Relaxed structures: Pt2Se3Te

Biaxial strain was applied to Pt2Se3Te in the (0001) plane. Positive strain is tensile. The atoms and the rest of the lattice relaxed, so that the only stress is the imposed one.

Pt2Se3Te (P3m1), -0.8% biaxial strain in the (0001) plane, relaxed in rev-vdW-DF2 (VASP):
{"group": "P3m1", "cell": {"a": 3.635, "c": 11.437}, "sites": [["Pt", "1a", 0, 0, 0.7453], ["Pt", "1c", "2/3", "1/3", 0.2598], ["Se", "1a", 0, 0, 0.3932], ["Se", "1c", "2/3", "1/3", 0.6136], ["Se", "1c", "2/3", "1/3", 0.8768], ["Te", "1a", 0, 0, 0.1114]]}

Pt2Se3Te (P3m1), -1.6% biaxial strain in the (0001) plane, relaxed in rev-vdW-DF2 (VASP):
{"group": "P3m1", "cell": {"a": 3.606, "c": 11.501}, "sites": [["Pt", "1a", 0, 0, 0.7451], ["Pt", "1c", "2/3", "1/3", 0.2603], ["Se", "1a", 0, 0, 0.3942], ["Se", "1c", "2/3", "1/3", 0.6127], ["Se", "1c", "2/3", "1/3", 0.877], ["Te", "1a", 0, 0, 0.1108]]}

Pt2Se3Te (P3m1), -2.4% biaxial strain in the (0001) plane, relaxed in rev-vdW-DF2 (VASP):
{"group": "P3m1", "cell": {"a": 3.577, "c": 11.566}, "sites": [["Pt", "1a", 0, 0, 0.7448], ["Pt", "1c", "2/3", "1/3", 0.2608], ["Se", "1a", 0, 0, 0.3952], ["Se", "1c", "2/3", "1/3", 0.6117], ["Se", "1c", "2/3", "1/3", 0.8773], ["Te", "1a", 0, 0, 0.1102]]}

Pt2Se3Te (P3m1), -2.4% biaxial strain in the (0001) plane, other dimensions held, relaxed in rev-vdW-DF2 (VASP):
{"group": "P3m1", "cell": {"a": 3.577, "c": 11.373}, "sites": [["Pt", "1a", 0, 0, 0.7451], ["Pt", "1c", "2/3", "1/3", 0.2604], ["Se", "1a", 0, 0, 0.3967], ["Se", "1c", "2/3", "1/3", 0.6102], ["Se", "1c", "2/3", "1/3", 0.8794], ["Te", "1a", 0, 0, 0.1082]]}
